Triclinic Au4C6Se5S from first principles

This crystal was modelled from Cu2C3S3 (P-1) by replacing Cu by Au, then replacing 83.3% of the S by Se in an ordered pattern.

GPAW relaxed the cell in PBEsol, with GPAW's PBE PAW data sets, plane waves to 550 eV, Gaussian smearing of 0.02 eV. That geometry also served for the hybrid HSE06 (VASP). A copy was also relaxed with the machine-learned potential PET-OMAD-S.

Computing times, on virtual CPUs of a shared Intel Xeon server
Method | k-points | One run
PBEsol (GPAW) | 6×4×4 | 2.9 min on 8 CPUs
r2SCAN (VASP) | 6×4×4 | not given
HSE06 (VASP) | 4×2×2 | not given
PET-OMAD-S | n/a | under 1 s on 1 CPU
One run is the wall time to compute the 16-atom cell from scratch, at fixed geometry with those k-points, plus any analysis of its bands, orbitals and charges, which differs between methods.

The formation energy's elemental references include diamond-cubic C and the S8 molecule.

The crystal is triclinic (P1). Its primitive cell in POSCAR format:
Au4C6Se5S
1.0
4.4026 0.4154 -0.5408
1.5877 9.2476 -0.114
0.5724 4.1289 7.4861
C Se S Au
6 5 1 4
Direct
0.2971 0.5848 0.074
0.7013 0.4116 0.9304
0.3681 0.6768 0.9007
0.6305 0.3192 0.1037
0.4295 0.4081 0.1762
0.5741 0.5878 0.8312
0.997 0.695 0.1761
0.9954 0.3037 0.8237
0.167 0.9152 0.7587
0.8146 0.0793 0.2391
0.7147 0.6999 0.6011
0.3144 0.3056 0.3924
0.0004 0.0005 0.9975
0.4977 0.0087 0.5023
0.3538 0.6832 0.4011
0.6443 0.3207 0.5917

Property | Method and value
Band gap (eV) | PBEsol gives 0.03, HSE06 gives 0.15
Formation energy (eV/atom) | PBEsol gives 0.228, PET-OMAD-S gives 0.222
Volume per atom (Å³) | PBEsol gives 18.83, PET-OMAD-S gives 18.97
Bulk modulus (GPa) | PET-OMAD-S gives 25

At 0 K, PET-OMAD-S finds no imaginary vibration in a supercell of 64 atoms. In PBEsol it is unstable against its elements.